Computed properties of VCo4Ni3Si4 (Pm)

This crystal was derived from TiCo4Ni3Si4 (Pm; itself made from CoNiSi by substitution) by replacing Ti by V.

The geometry is from PBEsol (VASP, 500 eV cutoff) under symmetry constraints. Values from the machine-learned potential PET-OMat-S and PBE (our DFT code) follow a separate relaxation.

Computing times, on virtual CPUs of a shared Intel Xeon (Granite Rapids) server
Method | k-points | One run
PBEsol (VASP) | 6×8×4 | not given
PBE (our DFT code) | 6×8×4 | 82 s on 1 CPU
r2SCAN (our DFT code) | 6×8×4 | 6.7 min on 1 CPU
PET-OMat-S | n/a | under 1 s on 1 CPU
One run is the wall time to compute the 12-atom cell from scratch, at fixed geometry with those k-points, plus any analysis of its bands, orbitals and charges, which differs between methods.

The density of states is a broadened average over interpolated bands, and can be 20% or more from the value at the Fermi level itself. The properties listed below are for a state with no moment on Co or Ni.

The crystal is monoclinic (Pm). Its primitive cell in POSCAR format:
VCo4Ni3Si4
1.0
4.919 0 -0.1583
0 3.6528 0
-0.2218 0 7.1695
Si V Co Ni
4 1 4 3
Direct
0.1891 0 0.606
0.6737 0 0.9125
0.8323 0.5 0.3757
0.3006 0.5 0.1065
0.6802 0 0.5727
0.0553 0 0.2845
0.548 0 0.2222
0.9276 0.5 0.7191
0.44 0.5 0.7771
0.163 0 0.9342
0.8294 0.5 0.0608
0.3607 0.5 0.4286

Formation energy (eV/atom): PBEsol gives −0.531, PET-OMat-S gives −0.450
Volume per atom (Å³): PBEsol gives 10.72, PET-OMat-S gives 11.08, PBE gives 11.11
Bulk modulus (GPa): PET-OMat-S gives 201
Density of states within 0.4 eV of E_F (states/eV per atom): PBEsol gives 0.82, PBE gives 0.85

It has no band gap in PBEsol. The tight-binding model GFN1-xTB has no result, as it relaxes the crystal to another structure.

At 0 K, PET-OMat-S finds no imaginary vibration at the zone centre.